Relaxed structures: TiN

Biaxial strain was applied to TiN in the (110) plane. Positive strain is tensile. The atoms and the rest of the lattice relaxed, so that the only stress is the imposed one.

TiN (Fm-3m), +1% biaxial strain in the (110) plane, relaxed in PBEsol (VASP):
{"group": "Immm", "cell": {"a": 2.957, "b": 3.004, "c": 4.248}, "sites": [["N", "2c", 0, 0, 0.5], ["Ti", "2a", 0, 0, 0]]}

TiN (Fm-3m), +1% biaxial strain in the (110) plane, relaxed in PBE (GPAW):
{"group": "Immm", "cell": {"a": 2.989, "b": 3.037, "c": 4.296}, "sites": [["N", "2c", 0, 0, 0.5], ["Ti", "2a", 0, 0, 0]]}

TiN (Fm-3m), +1% biaxial strain in the (110) plane, relaxed in r2SCAN (VASP):
{"group": "Immm", "cell": {"a": 2.981, "b": 3.028, "c": 4.282}, "sites": [["N", "2c", 0, 0, 0.5], ["Ti", "2a", 0, 0, 0]]}

TiN (Fm-3m), +2% biaxial strain in the (110) plane, relaxed in PBEsol (VASP):
{"group": "Immm", "cell": {"a": 2.94, "b": 3.034, "c": 4.29}, "sites": [["N", "2c", 0, 0, 0.5], ["Ti", "2a", 0, 0, 0]]}

TiN (Fm-3m), +2% biaxial strain in the (110) plane, relaxed in PBE (GPAW):
{"group": "Immm", "cell": {"a": 2.972, "b": 3.067, "c": 4.338}, "sites": [["N", "2c", 0, 0, 0.5], ["Ti", "2a", 0, 0, 0]]}

TiN (Fm-3m), +2% biaxial strain in the (110) plane, relaxed in r2SCAN (VASP):
{"group": "Immm", "cell": {"a": 2.964, "b": 3.058, "c": 4.324}, "sites": [["N", "2c", 0, 0, 0.5], ["Ti", "2a", 0, 0, 0]]}

TiN (Fm-3m), +3% biaxial strain in the (110) plane, relaxed in PBEsol (VASP):
{"group": "Immm", "cell": {"a": 2.923, "b": 3.063, "c": 4.332}, "sites": [["N", "2c", 0, 0, 0.5], ["Ti", "2a", 0, 0, 0]]}

TiN (Fm-3m), +3% biaxial strain in the (110) plane, relaxed in PBE (GPAW):
{"group": "Immm", "cell": {"a": 2.956, "b": 3.098, "c": 4.381}, "sites": [["N", "2c", 0, 0, 0.5], ["Ti", "2a", 0, 0, 0]]}

TiN (Fm-3m), +3% biaxial strain in the (110) plane, relaxed in r2SCAN (VASP):
{"group": "Immm", "cell": {"a": 2.947, "b": 3.088, "c": 4.367}, "sites": [["N", "2c", 0, 0, 0.5], ["Ti", "2a", 0, 0, 0]]}

TiN (Fm-3m), +3% biaxial strain in the (110) plane, other dimensions held, relaxed in PBEsol (VASP):
{"group": "Immm", "cell": {"a": 2.974, "b": 3.063, "c": 4.332}, "sites": [["N", "2c", 0, 0, 0.5], ["Ti", "2a", 0, 0, 0]]}

TiN (Fm-3m), +3% biaxial strain in the (110) plane, other dimensions held, relaxed in PBE (GPAW):
{"group": "Immm", "cell": {"a": 3.007, "b": 3.098, "c": 4.381}, "sites": [["N", "2c", 0, 0, 0.5], ["Ti", "2a", 0, 0, 0]]}

TiN (Fm-3m), +3% biaxial strain in the (110) plane, other dimensions held, relaxed in r2SCAN (VASP):
{"group": "Immm", "cell": {"a": 2.998, "b": 3.088, "c": 4.367}, "sites": [["N", "2c", 0, 0, 0.5], ["Ti", "2a", 0, 0, 0]]}
